Relaxed structures: RuIrNiSi6

Films of RuIrNiSi6 with (100) faces were cut to different thicknesses. Each has the bulk's composition, and bare surfaces. Indices refer to the conventional cell of the ordered crystal (Imm2). The in-plane lattice was held at the bulk's, and all atoms relaxed.

The (100) surface of RuIrNiSi6 (Imm2), 3.9 Å film, relaxed in PBEsol (VASP):
18
Lattice="5.6849 0 0 0 11.7308 0 0 0 14.9389" pbc="T T F"
Ru 2.842 1.896 6.44
Ni 2.842 5.891 6.427
Si 1.233 11.721 6.549
Si 4.452 11.721 6.549
Si 1.56 3.95 6.571
Si 4.125 3.95 6.571
Ir 2.842 9.823 6.58
Si 1.505 7.784 6.697
Si 4.18 7.784 6.697
Si 1.338 1.918 8.241
Si 4.347 1.918 8.241
Ir 0 3.957 8.359
Si 1.61 5.856 8.39
Si 4.075 5.856 8.39
Si 1.282 9.816 8.367
Si 4.403 9.816 8.367
Ni 0 0.025 8.511
Ru 0 7.762 8.499

The (100) surface of RuIrNiSi6 (Imm2), 5.8 Å film, relaxed in PBEsol (VASP):
27
Lattice="5.6849 0 0 0 11.7308 0 0 0 16.8778" pbc="T T F"
Si 1.175 0.024 6.449
Si 4.51 0.024 6.449
Ru 2.842 1.789 6.492
Si 1.613 3.869 6.603
Si 4.072 3.869 6.603
Ni 2.842 5.879 6.59
Si 1.588 7.859 6.617
Si 4.097 7.859 6.617
Ir 2.842 9.956 6.557
Si 1.458 1.823 8.439
Si 4.227 1.823 8.439
Ir 0 3.878 8.439
Si 1.471 5.863 8.439
Si 4.214 5.863 8.439
Ru 0 7.803 8.439
Si 1.36 9.867 8.439
Si 4.325 9.867 8.439
Ni 0 11.727 8.439
Si 1.613 3.869 10.275
Si 4.072 3.869 10.275
Ni 2.842 5.879 10.287
Si 1.588 7.859 10.261
Si 4.097 7.859 10.261
Ir 2.842 9.956 10.321
Si 1.175 0.024 10.428
Si 4.51 0.024 10.428
Ru 2.842 1.789 10.386

The (100) surface of RuIrNiSi6 (Imm2), 7.8 Å film, relaxed in PBEsol (VASP):
36
Lattice="5.6849 0 0 0 11.7308 0 0 0 18.8166" pbc="T T F"
Ru 2.842 1.769 6.482
Si 1.619 3.863 6.548
Si 4.066 3.863 6.548
Ni 2.842 5.88 6.525
Si 1.175 0.027 6.556
Si 4.51 0.027 6.556
Si 1.611 7.877 6.586
Si 4.074 7.877 6.586
Ir 2.842 9.987 6.566
Ru 0 7.786 8.346
Si 1.452 1.868 8.424
Si 4.233 1.868 8.424
Ir 0 3.903 8.37
Si 1.499 5.867 8.396
Si 4.186 5.867 8.396
Si 1.364 9.827 8.459
Si 4.321 9.827 8.459
Ni 0 11.727 8.572
Ni 2.842 5.862 10.245
Si 1.344 0.002 10.42
Si 4.341 0.002 10.42
Si 1.478 3.962 10.357
Si 4.207 3.962 10.357
Si 1.391 7.733 10.392
Si 4.294 7.733 10.392
Ir 2.842 9.769 10.446
Ru 2.842 1.92 10.471
Si 1.232 2.012 12.231
Si 4.453 2.012 12.231
Ni 0 0.014 12.292
Ir 0 4.121 12.251
Si 1.667 5.893 12.261
Si 4.018 5.893 12.261
Ru 0 7.635 12.334
Si 1.224 9.729 12.268
Si 4.461 9.729 12.268
